Au3PSe4 (Pmn21)

This crystal was derived from Ag3PSe4 (Pmn21) by replacing Ag by Au.

Method
We optimised the atoms and lattice with plane-wave PBEsol in GPAW, keeping the symmetry. We then ran the hybrid HSE06 (VASP) on the result. For comparison we relaxed it with the machine-learned potential PET-MAD-S 1.6.

Computing times, on virtual CPUs of a shared Intel Xeon server
Method | k-points | One run
PBEsol (GPAW) | 3×3×4 | 4.3 min on 2 CPUs
r2SCAN (VASP) | 3×3×4 | not given
HLE17 (VASP) | 3×3×4 | not given
SOGGA11-X (VASP) | 2×2×2 | not given
HSE06 (VASP) | 2×2×2 | not given
PET-MAD-S 1.6 | n/a | under 1 s on 1 CPU
One run is the wall time to compute the 16-atom cell from scratch, at fixed geometry with those k-points, plus any analysis of its bands, orbitals and charges, which differs between methods.

The formation energy's elemental references include orthorhombic P.

Structure
data_Au3PSe4
_symmetry_space_group_name_H-M 'Pmn21'
_symmetry_Int_Tables_number 31
_cell_length_a 7.856
_cell_length_b 7.198
_cell_length_c 6.598
_cell_angle_alpha 90
_cell_angle_beta 90
_cell_angle_gamma 90
loop_
_atom_site_label
_atom_site_fract_x
_atom_site_fract_y
_atom_site_fract_z
P1 0 0.1896 0.5391
Se1 0 0.9166 0.354
Se2 0 0.1985 0.8837
Se3 0.2291 0.3633 0.4408
Au1 0 0.8413 0.9404
Au2 0.3001 0.2633 0.0819

Properties
Method | Band gap (eV) | Formation energy (eV/atom) | Volume per atom (Å³) | Bulk modulus (GPa)
PBEsol | 0.00 | 0.056 | 23.32 | 49
HSE06 | 0.56 | n/a | n/a | n/a
PET-MAD-S 1.6 | n/a | −0.006 | 24.35 | n/a

It has no band gap in PBEsol. SOGGA11-X typically makes a semiconductor's gap 1.6 eV too wide. The hybrid SOGGA11-X in the program VASP disagrees on the band gap, giving 2.21 eV.

Stability
At 0 K, PBEsol finds no imaginary vibration at the zone centre, though r2SCAN in the program VASP finds a vibration that is very soft or unstable. In PBEsol it is unstable against its elements.